Relaxed structures: Cr2SeTe

Biaxial strain was applied to Cr2SeTe in the (100) plane. Positive strain is tensile. Indices refer to the conventional cell of the ordered crystal (Amm2). The atoms and the rest of the lattice relaxed, so that the only stress is the imposed one.

Cr2SeTe (Amm2), -0.75% biaxial strain in the (100) plane, spin-polarized, relaxed in PBEsol:
{"group": "Pmn2_1", "cell": {"a": 3.852, "b": 6.095, "c": 6.529}, "sites": [["Cr", "2a", 0, 0.2747, 0.0004], ["Cr", "2a", 0, 0.7252, 0.0006], ["Se", "2a", 0, 0.5001, 0.6654], ["Te", "2a", 0, 0.0001, 0.3336]]}

Cr2SeTe (Amm2), -1.5% biaxial strain in the (100) plane, spin-polarized, relaxed in PBEsol:
{"group": "Pmn2_1", "cell": {"a": 3.823, "b": 6.15, "c": 6.48}, "sites": [["Cr", "2a", 0, 0.2748, 0.0008], ["Cr", "2a", 0, 0.7254, 0.0003], ["Se", "2a", 0, 0.4998, 0.6651], ["Te", "2a", 0, 0.9998, 0.3338]]}

Cr2SeTe (Amm2), -2.25% biaxial strain in the (100) plane, spin-polarized, relaxed in PBEsol:
{"group": "Pmn2_1", "cell": {"a": 3.794, "b": 6.204, "c": 6.431}, "sites": [["Cr", "2a", 0, 0.2746, 0.0003], ["Cr", "2a", 0, 0.7252, 0.0009], ["Se", "2a", 0, 0.5002, 0.6648], ["Te", "2a", 0, 0.0003, 0.334]]}

Cr2SeTe (Amm2), -2.25% biaxial strain in the (100) plane, other dimensions held, spin-polarized, relaxed in PBEsol:
{"group": "Pmn2_1", "cell": {"a": 3.794, "b": 6.039, "c": 6.431}, "sites": [["Cr", "2a", 0, 0.2758, 0.0027], ["Cr", "2a", 0, 0.7256, 0.9982], ["Se", "2a", 0, 0.4983, 0.665], ["Te", "2a", 0, 0.9979, 0.334]]}
